Computed properties of FeMn3Co2Pt4 (Amm2)

FeMn3Co2Pt4 was derived from FeCo5Ni4 (Amm2; itself made from Co by substitution) by replacing Ni by Pt, then replacing 60% of the Co by Mn in an ordered pattern.

How was it computed?
PBEsol: plane-wave DFT, gave the structure
PET-OMat-S: machine-learned potential, relaxed for itself

Computing times, on virtual CPUs of a shared AMD EPYC server
Method | k-points | One run
PBEsol | 12×8×12 | 4.7 min on 2 CPUs
r2SCAN | 12×8×12 | 2.3 min on 4 CPUs
PET-OMat-S | n/a | under 1 s on 1 CPU
PBEsol+DMFT (w2dynamics) | 12×8×12 | not given
One run is the wall time to compute the 10-atom cell from scratch, at fixed geometry with those k-points, plus any analysis of its bands, orbitals and charges, which differs between methods. DMFT's k-points and times are for primitive cells, which can have fewer atoms, and one run covers its bands and all the iterations of its loop.

The formation energy's elemental references include antiferromagnetic fcc Mn. Bulk FeMn3Co2Pt4 was computed with parallel spins. At its relaxed geometry under PBEsol, the lower of two antiparallel starts ends about 25 meV per magnetic atom lower, so the moment, gap and stability given are not the ground state's.

Where are the atoms?
data_FeMn3Co2Pt4
_symmetry_space_group_name_H-M 'Amm2'
_symmetry_Int_Tables_number 38
_cell_length_a 4.311
_cell_length_b 2.834
_cell_length_c 21.735
_cell_angle_alpha 90
_cell_angle_beta 90
_cell_angle_gamma 90
loop_
_atom_site_label
_atom_site_fract_x
_atom_site_fract_y
_atom_site_fract_z
Fe1 0 0 0.744
Mn1 0.5 0 0.4612
Mn2 0 0 0.334
Co1 0.5 0 0.2482
Mn3 0 0 0.1498
Co2 0.5 0 0.6674
Pt1 0 0 0.9331
Pt2 0.5 0 0.8488
Pt3 0 0 0.5443
Pt4 0.5 0 0.0692

What does the calculation predict?
Formation energy (eV/atom): PBEsol gives −0.010, PET-OMat-S gives −0.104
Spin moment per atom (μB): PBEsol gives 1.68
Volume per atom (Å³): PBEsol gives 13.28, PET-OMat-S gives 13.96
Bulk modulus (GPa): PET-OMat-S gives 155

It has no band gap in PBEsol, and the states at the Fermi level are mainly Mn d, Pt d and Co d. r2SCAN in a DFT program disagrees on the formation energy, giving −0.275 eV/atom. Dynamical mean-field theory (PBEsol+DMFT in w2dynamics; U = 7.3 eV and J = 0.88 eV on Co d; U = 6.6 eV and J = 0.82 eV on Fe d; U = 6 eV and J = 0.76 eV on Mn d) describes the paramagnet at 600 K. Such results depend on U and J. The paramagnet is a bad metal, in which d electrons of Fe and Mn scatter too strongly to form quasiparticles, so it has no mass enhancement. It has unscreened d moments of up to 3.8 μB.

What is known of its stability?
At 0 K, PET-OMat-S finds no imaginary vibration in a supercell of 80 atoms. Its PBEsol energy of mixing from FeCo5Pt4 and FeMn5Pt4 in the Amm2 structure is +20 meV/atom.